Crystal record: GaTaO4 (Pbcn)

The starting structure is a guess, made by putting other elements into another crystal's structure, and relaxing or resizing it with learned potentials.

Method
Our DFT code relaxed the cell in HSE06, with our DFT code's soft PAW datasets, plane waves to 420 eV, Gaussian smearing of 0.02 eV. A copy was also relaxed with r2SCAN (our DFT code) and the machine-learned potential MACE-MPA-0.

Computing times, on virtual CPUs of a shared AMD EPYC server
Method | k-points | One run
HSE06 (our DFT code) | 5×2×5 | 57 s on 4 CPUs
r2SCAN (our DFT code) | 5×2×5 | 64 s on 1 CPU
r2SCAN+D3(BJ) (our DFT code) | 5×2×5 | 32 s on 1 CPU
mBEEF (VASP) | 5×2×5 | not given
HISS (our DFT code) | 3×1×3 | 53 s on 1 CPU
MACE-MPA-0 | n/a | under 1 s on 1 CPU
One run is the wall time to compute the 24-atom cell from scratch, at fixed geometry with those k-points, plus any analysis of its bands, orbitals and charges, which differs between methods.

Structure
data_GaTaO4
_symmetry_space_group_name_H-M 'Pbcn'
_symmetry_Int_Tables_number 60
_cell_length_a 4.5
_cell_length_b 11.582
_cell_length_c 4.847
_cell_angle_alpha 90
_cell_angle_beta 90
_cell_angle_gamma 90
loop_
_atom_site_label
_atom_site_fract_x
_atom_site_fract_y
_atom_site_fract_z
O1 0.2709 0.3087 0.0744
O2 0.2413 0.0602 0.0823
Ga1 0 0.0667 0.75
Ta1 0 0.6704 0.25

Ta has 6 O at 1.91 to 2.09 Å; Ga has 6 O at 1.94 to 2.00 Å.

Stability
At 0 K, PBEsol in our DFT code finds no imaginary vibration at the zone centre.

Properties
Property | Method and value
Band gap (eV) | HSE06 gives 4.67, r2SCAN gives 3.55
Formation energy (eV/atom) | HSE06 gives −2.511, r2SCAN gives −2.669, MACE-MPA-0 gives −2.578
Volume per atom (Å³) | HSE06 gives 10.53, r2SCAN gives 10.55, MACE-MPA-0 gives 10.89
Bulk modulus (GPa) | MACE-MPA-0 gives 217
Harmonic-mean electron mass (m_e) | r2SCAN gives 0.819
Harmonic-mean hole mass (m_e) | r2SCAN gives 1.68

Experiment
A sample of this composition has been made, with a cell that fits P2/c (Wei et al., 2022).